Relaxed structures: ZrIn2

Films of ZrIn2 with (001) faces were cut to different thicknesses. Each has the bulk's composition, and bare surfaces. The in-plane lattice was held at the bulk's, and all atoms relaxed.

The (001) surface of ZrIn2 (I41/amd), 6.8 Å film, relaxed in r2SCAN:
6
Lattice="4.4077 0 0 0 4.4077 0 0 0 17.7672" pbc="T T F"
In 2.204 0 6.372
Zr 0 2.204 6.828
In 0 0 8.884
In 2.204 2.204 8.884
Zr 0 2.204 10.939
In 2.204 0 11.395

The (001) surface of ZrIn2 (I41/amd), 6.8 Å film, relaxed in PBEsol:
6
Lattice="4.3647 0 0 0 4.3647 0 0 0 17.7672" pbc="T T F"
In 2.182 0 6.394
Zr 0 2.182 6.848
In 0 0 8.884
In 2.182 2.182 8.884
Zr 0 2.182 10.92
In 2.182 0 11.373

The (001) surface of ZrIn2 (I41/amd), 13.6 Å film, relaxed in r2SCAN:
12
Lattice="4.4077 0 0 0 4.4077 0 0 0 24.5491" pbc="T T F"
In 2.204 0 6.33
Zr 0 2.204 6.815
In 0 0 8.846
In 2.204 2.204 8.837
Zr 0 2.204 10.999
In 2.204 0 11.24
In 0 0 13.309
Zr 2.204 2.204 13.55
In 2.204 0 15.703
In 0 2.204 15.712
Zr 2.204 2.204 17.734
In 0 0 18.219

The (001) surface of ZrIn2 (I41/amd), 13.6 Å film, relaxed in PBEsol:
12
Lattice="4.3647 0 0 0 4.3647 0 0 0 24.5491" pbc="T T F"
In 2.182 0 6.382
Zr 0 2.182 6.862
In 0 0 8.879
In 2.182 2.182 8.867
Zr 0 2.182 11.011
In 2.182 0 11.247
In 0 0 13.302
Zr 2.182 2.182 13.538
In 2.182 0 15.67
In 0 2.182 15.682
Zr 2.182 2.182 17.687
In 0 0 18.167

The (001) surface of ZrIn2 (I41/amd), 20.3 Å film, relaxed in r2SCAN:
18
Lattice="4.4077 0 0 0 4.4077 0 0 0 31.331" pbc="T T F"
In 2.204 0 6.303
Zr 0 2.204 6.788
In 0 0 8.818
In 2.204 2.204 8.803
Zr 0 2.204 10.967
In 2.204 0 11.211
In 0 0 13.258
Zr 2.204 2.204 13.551
In 2.204 0 15.652
In 0 2.204 15.679
Zr 2.204 2.204 17.78
In 0 0 18.073
In 0 2.204 20.12
Zr 2.204 0 20.364
In 0 0 22.513
In 2.204 2.204 22.528
Zr 2.204 0 24.543
In 0 2.204 25.028

The (001) surface of ZrIn2 (I41/amd), 20.3 Å film, relaxed in PBEsol:
18
Lattice="4.3647 0 0 0 4.3647 0 0 0 31.331" pbc="T T F"
In 2.182 0 6.388
Zr 0 2.182 6.867
In 0 0 8.881
In 2.182 2.182 8.865
Zr 0 2.182 11.012
In 2.182 0 11.248
In 0 0 13.283
Zr 2.182 2.182 13.566
In 2.182 0 15.651
In 0 2.182 15.68
Zr 2.182 2.182 17.766
In 0 0 18.048
In 0 2.182 20.083
Zr 2.182 0 20.319
In 0 0 22.45
In 2.182 2.182 22.466
Zr 2.182 0 24.464
In 0 2.182 24.943
